Monoclinic CaO4 from first principles

The starting structure is a calculated one from the Alexandria database (agm005545240).

rVV10: plane-wave DFT (our DFT code), gave the structure
r2SCAN+D3(BJ): meta-GGA DFT (our DFT code), relaxed for itself
SCAN+rVV10: meta-GGA DFT (VASP), relaxed for itself

Computing times, on virtual CPUs of a shared AMD EPYC server
Method | k-points | One run
rVV10 (our DFT code) | 12×12×7 | 36 s on 1 CPU
r2SCAN+D3(BJ) (our DFT code) | 12×12×7 | 31 s on 1 CPU
SCAN+rVV10 (VASP) | 12×12×7 | not given
RPA@r2SCAN (VASP) | n/a | not given
One run is the wall time to compute the 5-atom cell from scratch, at fixed geometry with those k-points, plus any analysis of its bands, orbitals and charges, which differs between methods. The RPA's time for a cell covers about twenty starts of its program, on the primitive cell and several k-meshes, which count as one run.

SCAN+rVV10 is the meta-GGA SCAN with nonlocal correlation for dispersion forces. The density of states is a broadened average over interpolated bands, and can be 20% or more from the value at the Fermi level itself. The geometry comes from the rVV10 functional, which tends to make lattice constants too large, by up to about 3%.

The crystal is monoclinic (P2/m). Its primitive cell in POSCAR format:
CaO4
1.0
3.251 0 -0.1211
0 3.2458 0
-0.4746 0 6.0986
O Ca
4 1
Direct
0.1334 0 0.434
0.8666 0 0.566
0.475 0.5 0.8757
0.525 0.5 0.1243
0 0 0

Formation energy (eV/atom): rVV10 gives −1.182, r2SCAN+D3(BJ) gives −1.064, SCAN+rVV10 gives −1.123
Volume per atom (Å³): rVV10 gives 12.83, r2SCAN+D3(BJ) gives 12.50, SCAN+rVV10 gives 12.37
Bulk modulus (GPa): rVV10 gives 50, r2SCAN+D3(BJ) gives 51
Density of states at E_F (states/eV per atom): rVV10 gives 0.92, r2SCAN+D3(BJ) gives 0.87, SCAN+rVV10 gives 0.86
Shear modulus (GPa): rVV10 gives 22, r2SCAN+D3(BJ) gives 23

It has no band gap in rVV10, and the states at the Fermi level are mainly O p. The hybrid HSE06+D3(BJ) in our DFT code has no result, as it relaxes the parent to another structure. The hybrid HSE06+D3(BJ) in the program VASP has no result, as it failed a test of convergence.

At 0 K, rVV10 finds no imaginary vibration at the zone centre. The RPA's numerical error is about 5 meV per atom in a crystal with a clear gap and 15 in one without, or at times three times that, so it doesn't resolve smaller differences. In RPA@r2SCAN (VASP), at the rVV10 geometry and so with some strain energy, this crystal's formation energy from the elements is −1.051 eV/atom.